Relaxed structures: Ga5AlN5P

In Ga5AlN5P, one Ga atom in 10 (site 2 of 3) was replaced by Si or Sn. All runs used one cell of 24 atoms, in which the atoms and the lattice relaxed.

Ga5AlN5P (R3), relaxed in PBEsol (VASP):
{"group": "R3", "cell": {"a": 5.683, "c": 16.024}, "sites": [["Al", "3a", 0, 0, 0.1632], ["Ga", "3a", 0, 0, 0.5058], ["Ga", "3a", 0, 0, 0.8432], ["Ga", "9b", 0.0451, 0.7065, 0.9968], ["N", "3a", 0, 0, 0.0417], ["N", "3a", 0, 0, 0.3799], ["N", "9b", 0.0191, 0.6716, 0.8739], ["P", "3a", 0, 0, 0.7042]]}

Si substituting for Ga (site 2 of 3) in Ga5AlN5P (R3), 1 in 10, relaxed in PBEsol (VASP):
24
Lattice="-2.8573 4.8795 -0.0035 5.7202 0.0032 0.0076 -2.8735 1.6248 -10.6986" pbc="T T T"
P -0.017 3.277 -10.087
N 2.852 1.624 -9.989
N -2.886 4.882 -9.953
Al 2.83 1.627 -8.046
Ga -0.036 3.239 -7.856
Ga -2.86 4.869 -7.937
N 1.031 1.658 -7.375
N -1.945 3.14 -7.371
N 0.79 4.94 -7.198
Ga 1.1 1.817 -5.433
Ga -1.804 3.024 -5.431
Si 0.7 4.901 -5.422
P -2.943 4.878 -4.766
N 2.9 1.498 -4.676
N 0.047 3.382 -4.725
Al 0.023 3.277 -2.711
Ga 2.876 1.614 -2.557
Ga -2.864 4.884 -2.513
N -1.791 3.286 -2.061
N 0.898 1.7 -2.046
N 0.949 4.791 -1.998
Ga 0.711 1.653 -0.056
Ga -1.748 3.463 -0.078
Ga 1.069 4.666 -0.027

Sn substituting for Ga (site 2 of 3) in Ga5AlN5P (R3), 1 in 10, spin-polarized, relaxed in PBEsol (VASP):
24
Lattice="-2.8429 4.9954 0.0094 5.6883 0.0015 -0.046 -2.7571 1.694 -10.8312" pbc="T T T"
P 0.12 3.35 -10.254
N 2.944 1.712 -10.213
N -2.703 5.03 -10.127
Al 2.951 1.721 -8.266
Ga -2.696 5.039 -8.107
Ga 0.106 3.35 -8.019
N 1.055 5.125 -7.699
N 1.154 1.728 -7.483
N -1.824 3.269 -7.483
Ga 1.086 1.858 -5.495
Ga -1.792 3.124 -5.49
Sn 0.589 5.015 -5.55
P -2.791 4.995 -4.774
N 2.813 1.809 -4.6
N -0.043 3.175 -4.625
Al -0.013 3.295 -2.702
Ga 2.838 1.698 -2.589
Ga -2.835 4.99 -2.518
N 0.921 4.9 -2.085
N 0.876 1.716 -2.026
N -1.81 3.367 -1.988
Ga 0.727 1.686 -0.062
Ga 1.063 4.778 -0.107
Ga -1.743 3.537 -0.011
